Relaxed structures: InGa2As2Sb

A uniaxial stress strained InGa2As2Sb along [1-100]. Positive strain is tensile. Indices refer to the conventional cell of the ordered crystal (P3m1). The atoms and the rest of the lattice relaxed, so that the only stress is the imposed one.

InGa2As2Sb (P3m1), relaxed in PBEsol (VASP):
{"group": "P3m1", "cell": {"a": 4.201, "c": 10.408}, "sites": [["As", "1a", 0, 0, 0.73], ["As", "1b", "1/3", "2/3", 0.4235], ["Ga", "1b", "1/3", "2/3", 0.6605], ["Ga", "1c", "2/3", "1/3", 0.3545], ["In", "1a", 0, 0, 0.9812], ["Sb", "1c", "2/3", "1/3", 0.1004]]}

InGa2As2Sb (P3m1), -2.4% uniaxial strain along [1-100], relaxed in PBEsol (VASP):
{"group": "Cm", "cell": {"a": 7.102, "b": 4.238, "c": 10.47, "beta": 90.27}, "sites": [["As", "2a", 0.3339, 0, 0.424], ["As", "2a", 0.4974, 0.5, 0.7305], ["Ga", "2a", 0.1703, 0.5, 0.3543], ["Ga", "2a", 0.3337, 0, 0.6596], ["In", "2a", 0.0014, 0, 0.98], ["Sb", "2a", 0.1633, 0.5, 0.1016]]}

InGa2As2Sb (P3m1), -1.2% uniaxial strain along [1-100], relaxed in PBEsol (VASP):
{"group": "Cm", "cell": {"a": 7.19, "b": 4.218, "c": 10.429, "beta": 90.26}, "sites": [["As", "2a", 0.3332, 0, 0.4237], ["As", "2a", 0.4992, 0.5, 0.7301], ["Ga", "2a", 0.1675, 0.5, 0.3543], ["Ga", "2a", 0.3335, 0, 0.6602], ["In", "2a", 0.0008, 0, 0.9808], ["Sb", "2a", 0.1658, 0.5, 0.1008]]}

InGa2As2Sb (P3m1), +1.2% uniaxial strain along [1-100], relaxed in PBEsol (VASP):
{"group": "Cm", "cell": {"a": 7.364, "b": 4.185, "c": 10.386, "beta": 90.24}, "sites": [["As", "2a", 0.1665, 0.5, 0.4232], ["As", "2a", 0.4993, 0.5, 0.7298], ["Ga", "2a", 0.1668, 0.5, 0.6607], ["Ga", "2a", 0.3339, 0, 0.3546], ["In", "2a", 0.0009, 0, 0.9817], ["Sb", "2a", 0.3326, 0, 0.0999]]}

InGa2As2Sb (P3m1), +2.4% uniaxial strain along [1-100], relaxed in PBEsol (VASP):
{"group": "Cm", "cell": {"a": 7.452, "b": 4.167, "c": 10.364, "beta": 90.51}, "sites": [["As", "2a", 0.1659, 0.5, 0.423], ["As", "2a", 0.4984, 0.5, 0.7298], ["Ga", "2a", 0.1666, 0.5, 0.661], ["Ga", "2a", 0.334, 0, 0.3546], ["In", "2a", 0.0027, 0, 0.9823], ["Sb", "2a", 0.3324, 0, 0.0994]]}

InGa2As2Sb (P3m1), +2.4% uniaxial strain along [1-100], other dimensions held, relaxed in PBEsol (VASP):
{"group": "Cm", "cell": {"a": 7.451, "b": 4.201, "c": 10.408, "beta": 90.0}, "sites": [["As", "2a", 0.1665, 0.5, 0.577], ["As", "2a", 0.4987, 0.5, 0.2699], ["Ga", "2a", 0.1666, 0.5, 0.3391], ["Ga", "2a", 0.3344, 0, 0.6456], ["In", "2a", 0.0018, 0, 0.0175], ["Sb", "2a", 0.332, 0, 0.9009]]}
